Relaxed structures: Cu3AsS4

In Cu3AsS4, one S atom in 16 (site 2 of 3) was replaced by Cl or Se. All runs used one cell of 32 atoms, in which the atoms and the lattice relaxed.

Cl substituting for S (site 2 of 3) in Cu3AsS4 (Pmn21), 1 in 16, relaxed in PBE (GPAW):
32
Lattice="0 6.5569 6.1394 0 -6.6805 6.269 7.4472 0.0618 -6.2042" pbc="T T T"
Cu 7.333 1.102 -3.16
S 5.556 2.391 -2.406
S 7.383 -1.057 -2.312
Cu 5.569 2.225 -0.102
Cu 5.624 -4.406 -0.021
As 7.439 -1.085 -0.005
Cu 3.724 -1.111 0.232
S 3.724 1.122 0.73
S 7.433 1.081 0.745
S 5.554 4.424 0.695
S 1.824 -2.254 0.823
S 5.623 -2.254 0.823
Cu 1.698 4.223 2.943
Cu 5.749 4.223 2.943
Cu 1.835 -2.12 3.104
Cu 5.612 -2.12 3.104
As 3.724 1.082 3.067
As 3.724 -5.539 3.155
S 1.79 2.096 3.818
S 5.657 2.096 3.818
S 1.892 -4.29 3.863
S 3.724 -1.053 3.904
Cl 3.724 4.896 4.041
Cu 1.824 2.15 6.119
As 0.008 5.472 6.134
Cu 1.878 -4.456 6.167
Cu 3.724 -0.991 6.253
S 0.014 -5.599 7.014
S 1.893 -2.257 6.964
S 3.724 1.226 6.975
Cu 0.114 0.978 9.248
S 0.064 -1.18 10.096

Se substituting for S (site 2 of 3) in Cu3AsS4 (Pmn21), 1 in 16, relaxed in PBE (GPAW):
32
Lattice="0 6.5192 6.2154 0 -6.5326 6.2294 7.5062 0.0067 -6.2224" pbc="T T T"
Cu 7.483 1.062 -3.144
S 5.629 2.232 -2.356
Cu 5.634 2.141 -0.051
Cu 5.637 -4.378 -0.036
As 7.499 -1.108 -0.015
Cu 3.753 -1.056 0.115
S 5.635 4.32 0.732
S 1.869 -2.22 0.785
S 5.637 -2.22 0.785
S 3.753 1.136 0.81
Cu 1.766 4.312 3.017
Cu 5.741 4.312 3.017
As 3.753 -5.376 3.088
Cu 1.886 -2.135 3.084
Cu 5.62 -2.135 3.084
As 3.753 1.119 3.107
S 1.877 -4.3 3.873
S 0.017 -1.104 3.91
S 7.489 -1.104 3.91
S 3.753 -1.027 3.894
S 1.855 2.185 3.876
S 5.651 2.185 3.876
Se 3.753 5.421 3.897
Cu 1.872 -4.391 6.179
Cu 3.753 -1.045 6.213
Cu 1.87 2.142 6.179
As 0.008 5.412 6.201
S 0 -5.493 6.996
S 1.871 -2.212 6.962
S 0 1.033 6.989
S 3.753 1.132 7.009
Cu 0.023 1.048 9.301
